Relaxed structures: Mo3Cr

One point defect at a time was put into Mo3Cr: Cr vacancy; Mo-on-Cr antisite; Mo vacancy. The perfect cell has 32 atoms. Its lattice was held, and the atoms relaxed.

Mo3Cr (Pm-3n), relaxed in r2SCAN+SOC:
{"group": "Pm-3n", "cell": {"a": 4.908}, "sites": [["Cr", "2a", 0, 0, 0], ["Mo", "6d", 0, 0.25, 0.5]]}

A neutral Cr vacancy in Mo3Cr (Pm-3n), 32-atom cell, relaxed in r2SCAN:
{"group": "Im-3", "cell": {"a": 9.817}, "sites": [["Cr", "6b", 0, 0, 0.5], ["Cr", "8c", 0.25, 0.25, 0.25], ["Mo", "24g", 0, 0.1244, 0.2493], ["Mo", "24g", 0, 0.3748, 0.2516]]}

A neutral Cr vacancy in Mo3Cr (Pm-3n), 32-atom cell, relaxed in PBEsol:
{"group": "Im-3", "cell": {"a": 9.759}, "sites": [["Cr", "6b", 0, 0, 0.5], ["Cr", "8c", 0.25, 0.25, 0.25], ["Mo", "24g", 0, 0.1243, 0.2491], ["Mo", "24g", 0, 0.3747, 0.2514]]}

A neutral Cr vacancy in Mo3Cr (Pm-3n), 32-atom cell, relaxed in r2SCAN+SOC:
{"group": "Im-3", "cell": {"a": 9.817}, "sites": [["Cr", "6b", 0, 0, 0.5], ["Cr", "8c", 0.25, 0.25, 0.25], ["Mo", "24g", 0, 0.1244, 0.2493], ["Mo", "24g", 0, 0.3748, 0.2516]]}

A neutral Mo-on-Cr antisite in Mo3Cr (Pm-3n), 32-atom cell, relaxed in r2SCAN:
{"group": "Im-3", "cell": {"a": 9.817}, "sites": [["Cr", "6b", 0, 0, 0.5], ["Cr", "8c", 0.25, 0.25, 0.25], ["Mo", "2a", 0, 0, 0], ["Mo", "24g", 0, 0.1257, 0.2535], ["Mo", "24g", 0, 0.375, 0.25]]}

A neutral Mo-on-Cr antisite in Mo3Cr (Pm-3n), 32-atom cell, relaxed in PBEsol:
{"group": "Im-3", "cell": {"a": 9.759}, "sites": [["Cr", "6b", 0, 0, 0.5], ["Cr", "8c", 0.25, 0.25, 0.25], ["Mo", "2a", 0, 0, 0], ["Mo", "24g", 0, 0.1257, 0.2535], ["Mo", "24g", 0, 0.3751, 0.2499]]}

A neutral Mo-on-Cr antisite in Mo3Cr (Pm-3n), 32-atom cell, relaxed in r2SCAN+SOC:
{"group": "Im-3", "cell": {"a": 9.817}, "sites": [["Cr", "6b", 0, 0, 0.5], ["Cr", "8c", 0.25, 0.25, 0.25], ["Mo", "2a", 0, 0, 0], ["Mo", "24g", 0, 0.1257, 0.2535], ["Mo", "24g", 0, 0.375, 0.25]]}

A neutral Mo vacancy in Mo3Cr (Pm-3n), 32-atom cell, relaxed in r2SCAN:
{"group": "I-4m2", "cell": {"a": 9.817, "c": 9.817}, "sites": [["Cr", "8i", 0, 0.2508, 0.6249], ["Cr", "8i", 0, 0.2535, 0.1264], ["Mo", "2a", 0, 0, 0], ["Mo", "2b", 0, 0, 0.5], ["Mo", "2d", 0, 0.5, 0.75], ["Mo", "4e", 0, 0, 0.2488], ["Mo", "4f", 0, 0.5, 0.0158], ["Mo", "16j", 0.1248, 0.2517, 0.8755], ["Mo", "16j", 0.1249, 0.2504, 0.3743]]}

A neutral Mo vacancy in Mo3Cr (Pm-3n), 32-atom cell, relaxed in PBEsol:
{"group": "I-4m2", "cell": {"a": 9.759, "c": 9.759}, "sites": [["Cr", "8i", 0, 0.2513, 0.6245], ["Cr", "8i", 0, 0.2525, 0.1265], ["Mo", "2a", 0, 0, 0], ["Mo", "2b", 0, 0, 0.5], ["Mo", "2d", 0, 0.5, 0.75], ["Mo", "4e", 0, 0, 0.2491], ["Mo", "4f", 0, 0.5, 0.0166], ["Mo", "16j", 0.1248, 0.2519, 0.8757], ["Mo", "16j", 0.1249, 0.2503, 0.3741]]}

A neutral Mo vacancy in Mo3Cr (Pm-3n), 32-atom cell, relaxed in r2SCAN+SOC:
{"group": "I-4m2", "cell": {"a": 9.817, "c": 9.817}, "sites": [["Cr", "8i", 0, 0.2509, 0.6248], ["Cr", "8i", 0, 0.2536, 0.1264], ["Mo", "2a", 0, 0, 0], ["Mo", "2b", 0, 0, 0.5], ["Mo", "2d", 0, 0.5, 0.75], ["Mo", "4e", 0, 0, 0.2489], ["Mo", "4f", 0, 0.5, 0.0159], ["Mo", "16j", 0.1248, 0.2516, 0.8755], ["Mo", "16j", 0.125, 0.2504, 0.3744]]}
